Relaxed structures: CoPdNi2

Films of CoPdNi2 with (11-20) faces were cut to different thicknesses. Each has the bulk's composition, and bare surfaces. Indices refer to the conventional cell of the ordered crystal (R3m). The in-plane lattice was held at the bulk's, and all atoms relaxed.

CoPdNi2 (R3m), spin-polarized, relaxed in PBEsol:
{"group": "R3m", "cell": {"a": 2.566, "c": 24.498}, "sites": [["Co", "3a", 0, 0, 0], ["Ni", "3a", 0, 0, 0.5888], ["Ni", "3a", 0, 0, 0.7447], ["Pd", "3a", 0, 0, 0.1667]]}

The (11-20) surface of CoPdNi2 (R3m), 3.8 Å film, spin-polarized, relaxed in PBEsol:
12
Lattice="8.2993 0 0 -0.7932 4.3727 0 0 0 15.5658" pbc="T T F"
Pd 3.608 2.955 6.413
Ni 6.278 0.394 6.653
Ni 1.753 1.105 6.653
Co -0.374 2.107 6.705
Pd 4.019 0.771 7.783
Ni 5.793 2.579 7.783
Ni 1.437 3.327 7.783
Co 7.519 4.254 7.783
Ni 6.278 0.394 8.913
Ni 1.753 1.105 8.913
Co -0.374 2.107 8.86
Pd 3.608 2.955 9.152

The (11-20) surface of CoPdNi2 (R3m), 3.8 Å film, spin-polarized, relaxed in r2SCAN:
12
Lattice="8.3682 0.005 0 -0.7972 4.3945 0 0 0 15.5658" pbc="T T F"
Pd 3.65 2.951 6.402
Ni 6.318 0.383 6.648
Ni 1.776 1.112 6.648
Co -0.375 2.162 6.674
Pd 4.042 0.751 7.783
Ni 5.872 2.547 7.783
Ni 1.436 3.341 7.783
Co 7.568 4.346 7.783
Ni 6.318 0.383 8.918
Ni 1.776 1.112 8.918
Co -0.375 2.162 8.892
Pd 3.65 2.951 9.164

The (11-20) surface of CoPdNi2 (R3m), 5.1 Å film, spin-polarized, relaxed in PBEsol:
16
Lattice="8.2993 0 0 -0.7932 4.3727 0 0 0 16.8486" pbc="T T F"
Pd 3.617 2.952 6.342
Ni 6.264 0.392 6.741
Ni 1.758 1.134 6.732
Co 7.921 2.064 6.762
Pd 4.013 0.765 7.729
Ni 5.822 2.586 7.707
Ni 1.414 3.302 7.726
Co -0.775 4.299 7.787
Ni 6.219 0.399 9.142
Ni 1.81 1.116 9.123
Co -0.378 2.112 9.061
Pd 3.616 2.951 9.119
Ni 5.868 2.578 10.107
Ni 1.361 3.32 10.117
Co 7.524 4.25 10.087
Pd 4.014 0.766 10.507

The (11-20) surface of CoPdNi2 (R3m), 5.1 Å film, spin-polarized, relaxed in r2SCAN:
16
Lattice="8.3682 0.005 0 -0.7972 4.3945 0 0 0 16.8486" pbc="T T F"
Pd 3.647 2.959 6.316
Ni 6.312 0.388 6.731
Ni 1.796 1.138 6.738
Co 7.985 2.088 6.751
Pd 4.051 0.76 7.72
Ni 5.867 2.606 7.699
Ni 1.426 3.326 7.717
Co 7.579 4.339 7.771
Ni 6.265 0.409 9.15
Ni 1.825 1.129 9.131
Co 7.977 2.142 9.077
Pd 3.652 2.957 9.128
Ni 5.914 2.585 10.118
Ni 1.398 3.336 10.111
Co 7.586 4.285 10.098
Pd 4.045 0.762 10.532

The (11-20) surface of CoPdNi2 (R3m), 6.4 Å film, spin-polarized, relaxed in PBEsol:
20
Lattice="8.2993 0 0 -0.7932 4.3727 0 0 0 18.1315" pbc="T T F"
Pd 3.637 2.934 6.351
Ni 6.3 0.384 6.719
Ni 1.727 1.131 6.728
Co 7.909 2.132 6.75
Pd 4.015 0.741 7.667
Ni 5.832 2.56 7.779
Ni 1.403 3.304 7.778
Co 7.517 4.299 7.834
Ni 6.257 0.392 9.066
Ni 1.773 1.078 9.066
Co -0.391 2.179 9.066
Pd 3.611 2.927 9.066
Co 7.517 4.299 10.297
Ni 5.832 2.56 10.353
Ni 1.403 3.304 10.354
Pd 4.015 0.741 10.465
Ni 6.3 0.384 11.413
Ni 1.727 1.131 11.404
Co 7.909 2.132 11.381
Pd 3.637 2.934 11.78

The (11-20) surface of CoPdNi2 (R3m), 6.4 Å film, spin-polarized, relaxed in r2SCAN:
20
Lattice="8.3682 0.005 0 -0.7972 4.3945 0 0 0 18.1315" pbc="T T F"
Pd 3.669 2.948 6.323
Ni 6.335 0.392 6.716
Ni 1.762 1.137 6.724
Co 7.979 2.139 6.726
Pd 4.048 0.745 7.654
Ni 5.891 2.579 7.776
Ni 1.404 3.318 7.775
Co 7.575 4.355 7.814
Ni 6.306 0.386 9.066
Ni 1.802 1.073 9.066
Co -0.388 2.181 9.066
Pd 3.64 2.943 9.066
Co 7.575 4.355 10.318
Ni 5.891 2.579 10.355
Ni 1.404 3.318 10.357
Pd 4.048 0.745 10.478
Ni 6.335 0.392 11.416
Ni 1.762 1.137 11.408
Co 7.979 2.139 11.405
Pd 3.669 2.948 11.808

The (11-20) surface of CoPdNi2 (R3m), 7.7 Å film, spin-polarized, relaxed in PBEsol:
24
Lattice="8.2993 0 0 -0.7932 4.3727 0 0 0 19.4144" pbc="T T F"
Pd 3.639 2.936 6.304
Ni 6.298 0.375 6.74
Ni 1.737 1.152 6.758
Co 7.912 2.108 6.787
Pd 4.022 0.743 7.644
Ni 5.835 2.559 7.808
Ni 1.395 3.322 7.803
Co 7.517 4.3 7.85
Pd 3.609 2.926 9.018
Ni 6.254 0.386 9.106
Ni 1.773 1.081 9.106
Co 7.904 2.165 9.097
Ni 5.858 2.572 10.308
Ni 1.377 3.267 10.308
Co 7.507 4.351 10.317
Pd 4.006 0.74 10.397
Ni 6.232 0.373 11.606
Ni 1.792 1.135 11.611
Co 7.913 2.113 11.565
Pd 3.625 2.929 11.77
Co 7.516 4.294 12.627
Ni 5.901 2.561 12.675
Ni 1.341 3.338 12.657
Pd 4.035 0.75 13.11

The (11-20) surface of CoPdNi2 (R3m), 7.7 Å film, spin-polarized, relaxed in r2SCAN:
24
Lattice="8.3682 0.005 0 -0.7972 4.3945 0 0 0 19.4144" pbc="T T F"
Pd 3.653 2.955 6.268
Ni 6.326 0.368 6.733
Ni 1.779 1.144 6.741
Co 7.987 2.1 6.783
Pd 4.051 0.756 7.627
Ni 5.894 2.571 7.792
Ni 1.4 3.337 7.785
Co 7.579 4.344 7.833
Pd 3.644 2.955 9.004
Ni 6.298 0.401 9.085
Ni 1.804 1.092 9.091
Co -0.392 2.181 9.124
Ni 5.9 2.598 10.329
Ni 1.405 3.289 10.323
Co -0.791 4.378 10.29
Pd 4.043 0.757 10.41
Ni 6.293 0.374 11.622
Ni 1.799 1.14 11.629
Co 7.978 2.147 11.581
Pd 3.652 2.954 11.787
Co 7.589 4.298 12.632
Ni 5.928 2.565 12.681
Ni 1.38 3.341 12.673
Pd 4.052 0.758 13.146
